Computed properties of WMoTaC3 (P-6)

This crystal was derived from WMoCrC3 (P-6; itself made from WC by substitution) by replacing Cr by Ta.

Structure relaxed by r2SCAN in our DFT code. Also run on that structure: RPA@r2SCAN (VASP). Relaxed separately: the hybrid HSE06 (our DFT code) and PBEsol (our DFT code).

Computing times, on virtual CPUs of a shared AMD EPYC server
Method | k-points | One run
r2SCAN (our DFT code) | 9×9×14 | 49 s on 1 CPU
r2SCAN (VASP) | 9×9×14 | not given
PBEsol (our DFT code) | 9×9×14 | 34 s on 1 CPU
revTPSS (VASP) | 9×9×14 | not given
HISS (our DFT code) | 7×7×11 | 51 s on 4 CPUs
HSE06 (our DFT code) | 7×7×11 | 36 s on 4 CPUs
RPA@r2SCAN (VASP) | n/a | not given
One run is the wall time to compute the 6-atom cell from scratch, at fixed geometry with those k-points, plus any analysis of its bands, orbitals and charges, which differs between methods. The RPA's time for a cell covers about twenty starts of its program, on the primitive cell and several k-meshes, which count as one run.

The formation energy's elemental references include diamond-cubic C. The RPA's numerical error is about 5 meV per atom in a crystal with a clear gap and 15 in one without, or at times three times that, so it doesn't resolve smaller differences. HSE06 tends to make a metal's bands too wide and its moments too large, so a GGA is often nearer to measurement. The density of states is a broadened average over interpolated bands, and can be 20% or more from the value at the Fermi level itself.

The crystal is hexagonal (P-6). Its primitive cell in JSON:
{"lattice_angstrom": [[5.1151, 0.0, 0.0], [-2.5576, 4.4298, 0.0], [0.0, 0.0, 2.841]], "species": ["C", "C", "C", "Ta", "Mo", "W"], "fractional": [[0.336, 0.008, 0.5], [0.672, 0.664, 0.5], [0.992, 0.328, 0.5], [0.3333, 0.6667, 0.0], [0.0, 0.0, 0.0], [0.6667, 0.3333, 0.0]]}

At 0 K, r2SCAN finds no imaginary vibration at the zone centre.

Property | Method and value
Formation energy (eV/atom) | r2SCAN gives −0.243, HSE06 gives −0.207, PBEsol gives −0.239, RPA@r2SCAN gives −0.215
Volume per atom (Å³) | r2SCAN gives 10.73, HSE06 gives 10.58, PBEsol gives 10.56
Bulk modulus (GPa) | PBEsol gives 361
Density of states at E_F (states/eV per atom) | r2SCAN gives 0.38, HSE06 gives 0.29, PBEsol gives 0.39
Shear modulus (GPa) | PBEsol gives 229
Debye temperature from elasticity (K) | PBEsol gives 630

It has no band gap in r2SCAN, and the states at the Fermi level are mainly Mo d, Ta d and W d. It has none in HISS or HSE06 either.